In2Au2Al3Sb7 (R3m)

This crystal was derived from In2Ga2Al3Sb7 (R3m; itself made from AlSb by substitution) by replacing Ga by Au.

We optimised the atoms and lattice with plane-wave r2SCAN in VASP, keeping the symmetry. For comparison we relaxed it with PBEsol (VASP) and the machine-learned potential PET-OMat-S.

Computing times, on virtual CPUs of a shared Intel Xeon server
Method | k-points | One run
r2SCAN (VASP) | 8×8×8 | 6.4 min on 16 CPUs
PBEsol (VASP) | 8×8×8 | 2.7 min on 16 CPUs
HSE06 (VASP) | 4×4×4 | 59 min on 16 CPUs
PET-OMat-S | n/a | under 1 s on 1 CPU
One run is the wall time to compute the 14-atom cell from scratch, at fixed geometry with those k-points, plus any analysis of its bands, orbitals and charges, which differs between methods.

The density of states is a broadened average over interpolated bands, and can be 20% or more from the value at the Fermi level itself.

The crystal is trigonal, R3m (No. 160, hexagonal axes), with a = 4.457 Å, c = 75.292 Å. Its sites are Al 3a (0, 0, 0.8563), 3a (0, 0, 0.1426), 3a (0, 0, 0.4290); Au 3a (0, 0, 0.0011), 3a (0, 0, 0.2883); In 3a (0, 0, 0.5718), 3a (0, 0, 0.7127); Sb 3a (0, 0, 0.9650), 3a (0, 0, 0.2530), 3a (0, 0, 0.5341), 3a (0, 0, 0.8206), 3a (0, 0, 0.1070), 3a (0, 0, 0.3936), 3a (0, 0, 0.6750).

Formation energy (eV/atom): r2SCAN gives −0.116, PBEsol gives 0.001, PET-OMat-S gives −0.049
Volume per atom (Å³): r2SCAN gives 30.84, PBEsol gives 30.43, PET-OMat-S gives 31.78
Density of states within 0.4 eV of E_F (states/eV per atom): r2SCAN gives 0.26, PBEsol gives 0.28

It has no band gap in r2SCAN, and the states at the Fermi level are mainly Sb p and Au d.

At 0 K, PET-OMat-S finds a vibration that is very soft or unstable.